Relaxed structures: BN

A uniaxial stress strained BN along [111]. Positive strain is tensile. The atoms and the rest of the lattice relaxed, so that the only stress is the imposed one.

BN (F-43m), +1.2% uniaxial strain along [111], relaxed in r2SCAN (VASP):
{"group": "R3m", "cell": {"a": 2.553, "c": 6.333}, "sites": [["B", "3a", 0, 0, 0], ["N", "3a", 0, 0, 0.75]]}

BN (F-43m), +1.2% uniaxial strain along [111], relaxed in PBEsol (Quantum ESPRESSO):
{"group": "R3m", "cell": {"a": 2.549, "c": 6.323}, "sites": [["B", "3a", 0, 0, 0.9999], ["N", "3a", 0, 0, 0.7501]]}

BN (F-43m), +1.2% uniaxial strain along [111], relaxed in LDA (ABINIT):
{"group": "R3m", "cell": {"a": 2.53, "c": 6.278}, "sites": [["B", "3a", 0, 0, 0.0001], ["N", "3a", 0, 0, 0.2499]]}

BN (F-43m), +1.2% uniaxial strain along [111], relaxed in SCAN (VASP):
{"group": "R3m", "cell": {"a": 2.548, "c": 6.322}, "sites": [["B", "3a", 0, 0, 0], ["N", "3a", 0, 0, 0.75]]}

BN (F-43m), +2.4% uniaxial strain along [111], relaxed in r2SCAN (VASP):
{"group": "R3m", "cell": {"a": 2.551, "c": 6.409}, "sites": [["B", "3a", 0, 0, 0.0001], ["N", "3a", 0, 0, 0.7499]]}

BN (F-43m), +2.4% uniaxial strain along [111], relaxed in PBEsol (Quantum ESPRESSO):
{"group": "R3m", "cell": {"a": 2.547, "c": 6.398}, "sites": [["B", "3a", 0, 0, 0], ["N", "3a", 0, 0, 0.75]]}

BN (F-43m), +2.4% uniaxial strain along [111], relaxed in LDA (ABINIT):
{"group": "R3m", "cell": {"a": 2.529, "c": 6.352}, "sites": [["B", "3a", 0, 0, 0.9999], ["N", "3a", 0, 0, 0.7501]]}

BN (F-43m), +2.4% uniaxial strain along [111], relaxed in SCAN (VASP):
{"group": "R3m", "cell": {"a": 2.546, "c": 6.397}, "sites": [["B", "3a", 0, 0, 0.9999], ["N", "3a", 0, 0, 0.2501]]}

BN (F-43m), +3.6% uniaxial strain along [111], relaxed in r2SCAN (VASP):
{"group": "R3m", "cell": {"a": 2.549, "c": 6.484}, "sites": [["B", "3a", 0, 0, 0.9996], ["N", "3a", 0, 0, 0.2504]]}

BN (F-43m), +3.6% uniaxial strain along [111], relaxed in PBEsol (Quantum ESPRESSO):
{"group": "R3m", "cell": {"a": 2.545, "c": 6.473}, "sites": [["B", "3a", 0, 0, 0.0001], ["N", "3a", 0, 0, 0.7499]]}

BN (F-43m), +3.6% uniaxial strain along [111], relaxed in LDA (ABINIT):
{"group": "R3m", "cell": {"a": 2.527, "c": 6.427}, "sites": [["B", "3a", 0, 0, 0], ["N", "3a", 0, 0, 0.25]]}

BN (F-43m), +3.6% uniaxial strain along [111], relaxed in SCAN (VASP):
{"group": "R3m", "cell": {"a": 2.544, "c": 6.472}, "sites": [["B", "3a", 0, 0, 0.0004], ["N", "3a", 0, 0, 0.7496]]}

BN (F-43m), +3.6% uniaxial strain along [111], other dimensions held, relaxed in r2SCAN (VASP):
{"group": "R3m", "cell": {"a": 2.555, "c": 6.484}, "sites": [["B", "3a", 0, 0, 0.0004], ["N", "3a", 0, 0, 0.7496]]}

BN (F-43m), +3.6% uniaxial strain along [111], other dimensions held, relaxed in PBEsol (Quantum ESPRESSO):
{"group": "R3m", "cell": {"a": 2.551, "c": 6.473}, "sites": [["B", "3a", 0, 0, 0.9999], ["N", "3a", 0, 0, 0.2501]]}

BN (F-43m), +3.6% uniaxial strain along [111], other dimensions held, relaxed in LDA (ABINIT):
{"group": "R3m", "cell": {"a": 2.533, "c": 6.427}, "sites": [["B", "3a", 0, 0, 0.0001], ["N", "3a", 0, 0, 0.7499]]}

BN (F-43m), +3.6% uniaxial strain along [111], other dimensions held, relaxed in SCAN (VASP):
{"group": "R3m", "cell": {"a": 2.55, "c": 6.472}, "sites": [["B", "3a", 0, 0, 0.9996], ["N", "3a", 0, 0, 0.2504]]}
